Relaxed structures: LiNbO3

A uniaxial stress strained LiNbO3 along [1-100]. Positive strain is tensile. The atoms and the rest of the lattice relaxed, so that the only stress is the imposed one.

LiNbO3 (R3c), -1% uniaxial strain along [1-100], relaxed in r2SCAN:
{"group": "Cc", "cell": {"a": 8.809, "b": 5.15, "c": 5.496, "beta": 122.42}, "sites": [["Li", "4a", 0.4674, 0.2511, 0.1525], ["Nb", "4a", 0.2514, 0.2515, 0.4999], ["O", "4a", 0.0145, 0.1224, 0.3118], ["O", "4a", 0.2082, 0.4284, 0.811], ["O", "4a", 0.3365, 0.0569, 0.3092]]}

LiNbO3 (R3c), -1% uniaxial strain along [1-100], relaxed in PBEsol:
{"group": "Cc", "cell": {"a": 8.804, "b": 5.146, "c": 5.477, "beta": 122.5}, "sites": [["Li", "4a", 0.4678, 0.2511, 0.1538], ["Nb", "4a", 0.2522, 0.2515, 0.5023], ["O", "4a", 0.014, 0.1238, 0.3107], ["O", "4a", 0.2087, 0.4288, 0.8097], ["O", "4a", 0.3354, 0.0556, 0.308]]}

LiNbO3 (R3c), -2% uniaxial strain along [1-100], relaxed in r2SCAN:
{"group": "Cc", "cell": {"a": 8.72, "b": 5.162, "c": 5.493, "beta": 122.16}, "sites": [["Li", "4a", 0.4671, 0.2523, 0.1517], ["Nb", "4a", 0.253, 0.2529, 0.5003], ["O", "4a", 0.0141, 0.1216, 0.3133], ["O", "4a", 0.2072, 0.428, 0.8115], ["O", "4a", 0.3369, 0.058, 0.3079]]}

LiNbO3 (R3c), -2% uniaxial strain along [1-100], relaxed in PBEsol:
{"group": "Cc", "cell": {"a": 8.715, "b": 5.158, "c": 5.474, "beta": 122.22}, "sites": [["Li", "4a", 0.4672, 0.2519, 0.1523], ["Nb", "4a", 0.2537, 0.2528, 0.5027], ["O", "4a", 0.0137, 0.1229, 0.3122], ["O", "4a", 0.2077, 0.4284, 0.8103], ["O", "4a", 0.3358, 0.0564, 0.3071]]}

LiNbO3 (R3c), -3% uniaxial strain along [1-100], relaxed in r2SCAN:
{"group": "Cc", "cell": {"a": 8.631, "b": 5.173, "c": 5.49, "beta": 121.87}, "sites": [["Li", "4a", 0.4663, 0.2531, 0.1502], ["Nb", "4a", 0.2543, 0.2541, 0.5007], ["O", "4a", 0.0138, 0.1206, 0.3145], ["O", "4a", 0.2063, 0.4277, 0.812], ["O", "4a", 0.3374, 0.0587, 0.3072]]}

LiNbO3 (R3c), -3% uniaxial strain along [1-100], relaxed in PBEsol:
{"group": "Cc", "cell": {"a": 8.626, "b": 5.169, "c": 5.471, "beta": 121.93}, "sites": [["Li", "4a", 0.4665, 0.2529, 0.1511], ["Nb", "4a", 0.2551, 0.2541, 0.503], ["O", "4a", 0.0135, 0.1218, 0.3136], ["O", "4a", 0.2067, 0.4281, 0.8107], ["O", "4a", 0.3363, 0.057, 0.3061]]}

LiNbO3 (R3c), -3% uniaxial strain along [1-100], other dimensions held, relaxed in r2SCAN:
{"group": "Cc", "cell": {"a": 8.631, "b": 5.137, "c": 5.45, "beta": 121.86}, "sites": [["Li", "4a", 0.4662, 0.2526, 0.1499], ["Nb", "4a", 0.2532, 0.2531, 0.501], ["O", "4a", 0.0138, 0.1181, 0.3136], ["O", "4a", 0.2058, 0.4255, 0.8122], ["O", "4a", 0.339, 0.0583, 0.308]]}

LiNbO3 (R3c), -3% uniaxial strain along [1-100], other dimensions held, relaxed in PBEsol:
{"group": "Cc", "cell": {"a": 8.626, "b": 5.134, "c": 5.432, "beta": 121.96}, "sites": [["Li", "4a", 0.4665, 0.2525, 0.1509], ["Nb", "4a", 0.2541, 0.2532, 0.5032], ["O", "4a", 0.0135, 0.1192, 0.3127], ["O", "4a", 0.2062, 0.4259, 0.8109], ["O", "4a", 0.338, 0.0568, 0.3069]]}
